Relaxed structures: Ni4GeSi

In Ni4GeSi, every Ni atom was replaced by Pd or Pt. Each began in the structure of Ni4GeSi, and the atoms and the lattice relaxed within its symmetry.

Ni4GeSi (C2/m), unstable to distortion according to a learned potential, relaxed in PBE (VASP):
{"group": "C2/m", "cell": {"a": 12.193, "b": 3.972, "c": 6.881, "beta": 124.12}, "sites": [["Ge", "4i", 0.1256, 0.5, 0.9605], ["Ni", "2a", 0, 0, 0], ["Ni", "2d", 0, 0.5, 0.5], ["Ni", "4i", 0.1165, 0, 0.7754], ["Ni", "4i", 0.1336, 0.5, 0.3064], ["Ni", "4i", 0.2495, 0.5, 0.7487], ["Si", "4i", 0.1244, 0, 0.4549]]}

Pd4GeSi (C2/m), unstable to distortion according to a learned potential, relaxed in PBE (VASP):
{"group": "C2/m", "cell": {"a": 13.749, "b": 3.875, "c": 8.52, "beta": 126.61}, "sites": [["Ge", "4i", 0.1198, 0.5, 0.9912], ["Pd", "2a", 0, 0, 0], ["Pd", "2d", 0, 0.5, 0.5], ["Pd", "4i", 0.0941, 0, 0.7852], ["Pd", "4i", 0.151, 0.5, 0.3615], ["Pd", "4i", 0.249, 0.5, 0.7771], ["Si", "4i", 0.1321, 0, 0.5266]]}

Pt4GeSi (C2/m), relaxed in PBE (VASP):
{"group": "C2/m", "cell": {"a": 15.201, "b": 4.047, "c": 7.085, "beta": 117.73}, "sites": [["Ge", "4i", 0.1632, 0.5, 0.3183], ["Pt", "2a", 0, 0, 0], ["Pt", "2d", 0, 0.5, 0.5], ["Pt", "4i", 0.1188, 0, 0.4646], ["Pt", "4i", 0.1289, 0.5, 0.9446], ["Pt", "4i", 0.2483, 0, 0.2488], ["Si", "4i", 0.0716, 0, 0.7508]]}

Pd4GeSi (C2/m), held on the lattice of Ni4GeSi, relaxed in PBE (VASP):
{"group": "C2/m", "cell": {"a": 12.193, "b": 3.972, "c": 6.881, "beta": 124.12}, "sites": [["Ge", "4i", 0.1232, 0.5, 0.9597], ["Pd", "2a", 0, 0, 0], ["Pd", "2d", 0, 0.5, 0.5], ["Pd", "4i", 0.1182, 0, 0.7775], ["Pd", "4i", 0.1347, 0.5, 0.3092], ["Pd", "4i", 0.249, 0, 0.2408], ["Si", "4i", 0.1231, 0, 0.4537]]}
